Computed properties of SrCaFeGeO6 (P4/nmm)

SrCaFeGeO6 was modelled from SrCaFeSnO6 (F-43m) by replacing Sn by Ge, then rearranging the Fe and Ge atoms into a pattern of space group P4/nmm.

Method
The geometry is from PBEsol (VASP, 520 eV cutoff) under symmetry constraints. Values from the machine-learned potential PET-OMat-S and r2SCAN (VASP) follow a separate relaxation.

Computing times, on virtual CPUs of a shared AMD EPYC server
Method | k-points | One run
PBEsol (VASP) | 6×6×4 | not given
r2SCAN (VASP) | 6×6×4 | not given
TM (VASP) | 6×6×4 | not given
HSE06 (VASP) | 4×4×3 | not given
PET-OMat-S | n/a | under 1 s on 1 CPU
PBEsol+DMFT (w2dynamics) | 6×6×6 | 12 min on 8 CPUs
One run is the wall time to compute the 20-atom cell from scratch, at fixed geometry with those k-points, plus any analysis of its bands, orbitals and charges, which differs between methods. DMFT's k-points and times are for primitive cells, which can have fewer atoms, and one run covers its bands and all the iterations of its loop.

A machine-learned potential finds that this structure, once disturbed, distorts and gains at least 18 meV per atom. PBEsol often misses the gap of magnetic compounds like this one. Bulk SrCaFeGeO6 (P4/nmm order) was computed with parallel spins. At its relaxed geometry under PBEsol, one antiparallel start ends about 215 meV per magnetic atom higher, and no other order was tried.

Structure
{"space_group": "P4/nmm (No. 129, origin choice 1)", "abc_angstrom": [5.35, 5.35, 7.52], "angles": [90, 90, 90], "sites": [["O", "4d", 0.25, 0.25, 0], ["O", "4e", 0.25, 0.25, 0.5], ["O", "4f", 0, 0, 0.25], ["Ca", "2c", 0.5, 0, 0.2426], ["Fe", "2a", 0, 0, 0], ["Ge", "2b", 0, 0, 0.5], ["Sr", "2c", 0, 0.5, 0.2466]]}

Properties
Method | Formation energy (eV/atom) | Spin moment per atom (μB) | Volume per atom (Å³) | Bulk modulus (GPa)
PBEsol | −2.198 | 0.36 | 10.76 | n/a
PET-OMat-S | n/a | n/a | 11.50 | 133
r2SCAN | −2.360 | 0.40 | 10.91 | n/a

It has no band gap in PBEsol, and the states at the Fermi level are mainly Fe d and O p. Dynamical mean-field theory (PBEsol+DMFT in w2dynamics; U = 7.2 eV and J = 0.82 eV on Fe d; a static U of 8 eV on O p) describes the paramagnet at 600 K. Such results depend on U and J, and some true Mott insulators stay metals. The paramagnet is a bad metal, in which d electrons of Fe scatter too strongly to form quasiparticles, so it has no mass enhancement. It has unscreened d moments of up to 3.7 μB.

Stability
At 0 K, PET-OMat-S finds it unstable, with imaginary vibration at the zone centre (down to 155i cm⁻¹).